Relaxed structures: ZrMoO5

In ZrMoO5, one O atom in 20 (site 2 of 3) was replaced by H or Cl. All runs used one cell of 28 atoms, in which the atoms and the lattice relaxed.

H substituting for O (site 2 of 3) in ZrMoO5 (C2/c), 1 in 20, spin-polarized, relaxed in r2SCAN:
28
Lattice="-8.2529 0.0679 0.0446 0.5431 -4.008 6.6749 0.4512 4.2667 6.8609" pbc="T T T"
O -6.423 -0.088 1.019
O -1.113 0.447 1.588
Mo -5.151 0.865 1.77
O -3.826 -0.098 2.373
O -5.858 1.819 3.126
Zr -1.832 -0.035 3.386
O -2.07 2.108 3.844
H -6.015 -1.283 3.958
O 0.013 0.035 4.32
O -2.829 -0.303 5.096
Mo -2.662 3.182 5.107
Mo -6.806 -0.504 5.246
O -5.444 0.409 5.905
O -7.351 -1.723 6.503
O -3.086 2.188 6.5
Zr 0.474 -3.792 6.601
Zr -3.576 0.13 6.879
O 0.125 2.246 7.14
O -3.978 -1.969 7.291
O -1.657 0.079 7.834
Mo -0.394 1.164 8.426
O -4.489 0.658 8.612
O -7.279 0.284 9.068
O -1.046 2.163 9.731
Zr -5.449 -0.147 10.105
O -3.583 -0.041 11.192
O -6.35 0.298 11.748
O -0.878 0.326 12.292

H substituting for O (site 2 of 3) in ZrMoO5 (C2/c), 1 in 20, spin-polarized, relaxed in PBEsol:
28
Lattice="-8.107 0.1051 -0.0079 0.5927 -4.1821 6.6936 0.4696 4.4848 6.9017" pbc="T T T"
O -6.282 0.085 0.97
O -1.091 0.432 1.57
Mo -5.084 1.088 1.774
O -3.782 0.132 2.445
O -5.888 2.039 3.074
Zr -1.781 -0.037 3.38
O -1.855 2.092 3.881
H -5.802 -1.322 3.977
O 0.064 -0.113 4.289
O -2.759 -0.261 5.106
Mo -2.547 3.199 5.06
Mo -6.684 -0.63 5.258
O -5.378 0.327 5.958
O -7.28 -1.868 6.446
O -3.067 2.234 6.437
Zr 0.527 -4.006 6.602
Zr -3.478 0.178 6.89
O 0.236 2.461 7.235
O -3.816 -1.908 7.346
O -1.561 0.265 7.822
Mo -0.347 1.368 8.488
O -4.371 0.748 8.618
O -7.134 0.503 9.154
O -1.075 2.377 9.746
Zr -5.304 -0.102 10.087
O -3.374 -0.223 11.037
O -6.034 0.427 11.781
O -0.749 0.199 12.307

Cl substituting for O (site 2 of 3) in ZrMoO5 (C2/c), 1 in 20, spin-polarized, relaxed in r2SCAN:
28
Lattice="-8.2342 0.0568 0.072 0.4997 -4.2031 6.789 0.4349 4.2857 6.8459" pbc="T T T"
O -6.277 0.023 0.894
Mo -5.033 0.987 1.654
O -0.837 0.364 1.768
O -3.674 0.03 2.228
Zr -1.87 -0.01 3.44
Cl -5.926 -1.756 3.621
O -2.142 2.129 3.885
O -0.118 0.099 4.625
O -2.952 -0.349 5.084
Mo -2.746 3.184 5.164
Mo -6.904 -0.617 5.359
O -5.588 0.276 6.104
O -7.426 -1.991 6.466
O -3.247 2.155 6.507
Zr 0.444 -4.027 6.736
Zr -3.602 0.078 6.927
O -3.93 -2.046 7.279
O 0.156 2.235 7.287
O -1.678 0.124 7.853
Mo -0.416 1.16 8.539
O -4.476 0.385 8.686
O -7.332 0.184 9.203
O -5.259 -2.296 9.806
O -1.066 2.175 9.838
Zr -5.528 -0.275 10.241
O -3.657 -0.163 11.349
O -6.458 -0.268 11.947
O -1.002 0.093 12.553

Cl substituting for O (site 2 of 3) in ZrMoO5 (C2/c), 1 in 20, spin-polarized, relaxed in PBEsol (doubtful: it relaxed to a cell whose proportions differ from the given one's by over 8%):
28
Lattice="-7.994 0.0482 -0.0131 0.5505 -4.4353 6.925 0.4997 4.4791 6.9548" pbc="T T T"
O -6.057 0.235 0.853
O -0.825 0.42 1.778
O -3.612 0.254 2.399
Zr -1.748 -0.049 3.485
Cl -5.491 -1.904 3.648
O -1.85 2.06 4.042
O 0.008 -0.269 4.567
O -2.82 -0.346 5.143
Mo -2.609 3.14 5.207
Mo -6.685 -1.077 5.412
O -5.45 -0.143 6.263
O -3.322 2.116 6.449
O -7.437 -2.22 6.565
Zr 0.498 -4.356 6.914
Zr -3.463 0.033 6.982
O 0.41 2.421 7.446
O -3.586 -2.072 7.468
O -1.501 0.302 7.813
Mo -4.324 -3.199 8.606
Mo -0.306 1.322 8.625
O -4.244 0.474 8.768
O -7.071 0.337 9.369
O -1.078 2.349 9.839
O -5.152 -2.223 9.864
Zr -5.237 -0.201 10.323
O -3.336 -0.386 11.325
O -6.046 0.012 12.089
O -0.855 -0.223 12.884

Cl substituting for O (site 2 of 3) in ZrMoO5 (C2/c), 1 in 20, spin-polarized, relaxed in HSE06 (doubtful: it relaxed to a cell whose proportions differ from the given one's by over 8%):
28
Lattice="-7.9288 0.0721 -0.0475 0.5866 -4.4873 6.9155 0.5138 4.6218 7.002" pbc="T T T"
O -5.988 0.362 0.794
O -0.845 0.364 1.742
O -3.645 0.373 2.46
Zr -1.761 0.012 3.468
Cl -5.353 -2.057 3.742
O -1.806 2.13 4.053
O 0.088 -0.168 4.491
O -2.698 -0.33 5.189
Mo -2.572 3.206 5.202
Mo -6.573 -0.93 5.319
O -7.268 -2.295 6.315
O -5.387 -0.065 6.272
O -3.287 2.19 6.436
Zr 0.52 -4.336 6.846
Zr -3.369 0.118 7.006
O -3.48 -2.017 7.489
O 0.459 2.564 7.587
O -1.435 0.481 7.861
Mo -4.264 -3.137 8.572
Mo -0.284 1.496 8.725
O -4.173 0.448 8.783
O -7.02 0.526 9.471
O -5.147 -2.171 9.774
O -1.083 2.526 9.902
Zr -5.213 -0.172 10.343
O -3.25 -0.404 11.302
O -5.939 -0.22 12.14
O -0.824 -0.19 12.875
